Relaxed structures: Zn2CdHg4STe6

In Zn2CdHg4STe6, every Hg atom was replaced by Be, Mg or Pb. Each began in the structure of Zn2CdHg4STe6, and the atoms and the lattice relaxed within its symmetry.

Zn2CdHg4STe6 (Cm), relaxed in r2SCAN (VASP):
{"group": "Cm", "cell": {"a": 14.9, "b": 4.472, "c": 13.411, "beta": 95.6}, "sites": [["Cd", "2a", 0.5, 0.5, 0.005], ["Hg", "2a", 0.0718, 0.5, 0.3009], ["Hg", "2a", 0.2138, 0.5, 0.8379], ["Hg", "2a", 0.3438, 0.5, 0.4238], ["Hg", "2a", 0.4503, 0, 0.7038], ["S", "2a", 0.1164, 0.5, 0.6655], ["Te", "2a", 0.0355, 0, 0.4183], ["Te", "2a", 0.1817, 0, 0.9605], ["Te", "2a", 0.2465, 0.5, 0.2336], ["Te", "2a", 0.3095, 0, 0.5426], ["Te", "2a", 0.4015, 0.5, 0.8152], ["Te", "2a", 0.4564, 0, 0.1178], ["Zn", "2a", 0.1408, 0, 0.5898], ["Zn", "2a", 0.2821, 0, 0.1353]]}

Zn2CdBe4STe6 (Cm), relaxed in PBEsol (VASP):
{"group": "Cm", "cell": {"a": 13.381, "b": 4.063, "c": 12.35, "beta": 96.24}, "sites": [["Be", "2a", 0.0676, 0.5, 0.3059], ["Be", "2a", 0.2105, 0.5, 0.8278], ["Be", "2a", 0.352, 0.5, 0.4318], ["Be", "2a", 0.4473, 0, 0.7033], ["Cd", "2a", 0.002, 0, 0.992], ["S", "2a", 0.1047, 0.5, 0.6872], ["Te", "2a", 0.0288, 0, 0.4035], ["Te", "2a", 0.197, 0, 0.9379], ["Te", "2a", 0.2386, 0.5, 0.2641], ["Te", "2a", 0.3267, 0, 0.5364], ["Te", "2a", 0.3901, 0.5, 0.7911], ["Te", "2a", 0.4677, 0, 0.1331], ["Zn", "2a", 0.1402, 0, 0.5926], ["Zn", "2a", 0.2767, 0, 0.1434]]}

Zn2CdMg4STe6 (Cm), relaxed in PBEsol (VASP):
{"group": "Cm", "cell": {"a": 14.681, "b": 4.389, "c": 13.16, "beta": 95.32}, "sites": [["Cd", "2a", 0.0015, 0, 0.0012], ["Mg", "2a", 0.0703, 0.5, 0.2996], ["Mg", "2a", 0.2121, 0.5, 0.8339], ["Mg", "2a", 0.3453, 0.5, 0.427], ["Mg", "2a", 0.4519, 0, 0.7042], ["S", "2a", 0.114, 0.5, 0.6714], ["Te", "2a", 0.0346, 0, 0.4184], ["Te", "2a", 0.1841, 0, 0.9569], ["Te", "2a", 0.2459, 0.5, 0.237], ["Te", "2a", 0.3104, 0, 0.5442], ["Te", "2a", 0.3998, 0.5, 0.8116], ["Te", "2a", 0.4578, 0, 0.1183], ["Zn", "2a", 0.1406, 0, 0.5916], ["Zn", "2a", 0.2817, 0, 0.1348]]}

Zn2CdPb4STe6 (Cm), relaxed in PBEsol (VASP):
{"group": "Cm", "cell": {"a": 18.272, "b": 4.387, "c": 11.038, "beta": 106.43}, "sites": [["Cd", "2a", 0.0104, 0, 0.0188], ["Pb", "2a", 0.088, 0.5, 0.7626], ["Pb", "2a", 0.2263, 0.5, 0.2019], ["Pb", "2a", 0.3754, 0.5, 0.6183], ["Pb", "2a", 0.4497, 0, 0.3323], ["S", "2a", 0.0973, 0.5, 0.2955], ["Te", "2a", 0.0461, 0, 0.5584], ["Te", "2a", 0.163, 0, 0.0011], ["Te", "2a", 0.2499, 0.5, 0.7527], ["Te", "2a", 0.2866, 0, 0.4342], ["Te", "2a", 0.3897, 0.5, 0.1367], ["Te", "2a", 0.4392, 0, 0.8609], ["Zn", "2a", 0.1322, 0, 0.3956], ["Zn", "2a", 0.2962, 0, 0.881]]}

Zn2CdPb4STe6 (Cm), held on the lattice of Zn2CdHg4STe6, relaxed in r2SCAN (VASP):
{"group": "Cm", "cell": {"a": 14.9, "b": 4.472, "c": 13.411, "beta": 95.6}, "sites": [["Cd", "2a", 0.4471, 0.5, 0.9796], ["Pb", "2a", 0.196, 0.5, 0.4694], ["Pb", "2a", 0.241, 0.5, 0.8923], ["Pb", "2a", 0.3981, 0.5, 0.2882], ["Pb", "2a", 0.4568, 0, 0.6078], ["S", "2a", 0.1586, 0.5, 0.7073], ["Te", "2a", 0.0558, 0, 0.487], ["Te", "2a", 0.133, 0, 0.9677], ["Te", "2a", 0.1832, 0.5, 0.2306], ["Te", "2a", 0.333, 0, 0.4177], ["Te", "2a", 0.4014, 0, 0.0943], ["Te", "2a", 0.4243, 0.5, 0.7618], ["Zn", "2a", 0.0937, 0, 0.7043], ["Zn", "2a", 0.2283, 0, 0.1419]]}

Zn2CdPb4STe6 (Cm), held on the lattice of Zn2CdHg4STe6, relaxed in PBEsol (VASP):
{"group": "Cm", "cell": {"a": 14.772, "b": 4.434, "c": 13.302, "beta": 95.63}, "sites": [["Cd", "2a", 0.448, 0.5, 0.9807], ["Pb", "2a", 0.194, 0.5, 0.4696], ["Pb", "2a", 0.2439, 0.5, 0.8911], ["Pb", "2a", 0.3965, 0.5, 0.2873], ["Pb", "2a", 0.4574, 0, 0.6077], ["S", "2a", 0.159, 0.5, 0.7043], ["Te", "2a", 0.0522, 0, 0.4858], ["Te", "2a", 0.1341, 0, 0.9655], ["Te", "2a", 0.182, 0.5, 0.2293], ["Te", "2a", 0.3304, 0, 0.4175], ["Te", "2a", 0.4047, 0, 0.0975], ["Te", "2a", 0.4232, 0.5, 0.7631], ["Zn", "2a", 0.0941, 0, 0.7094], ["Zn", "2a", 0.2306, 0, 0.1412]]}
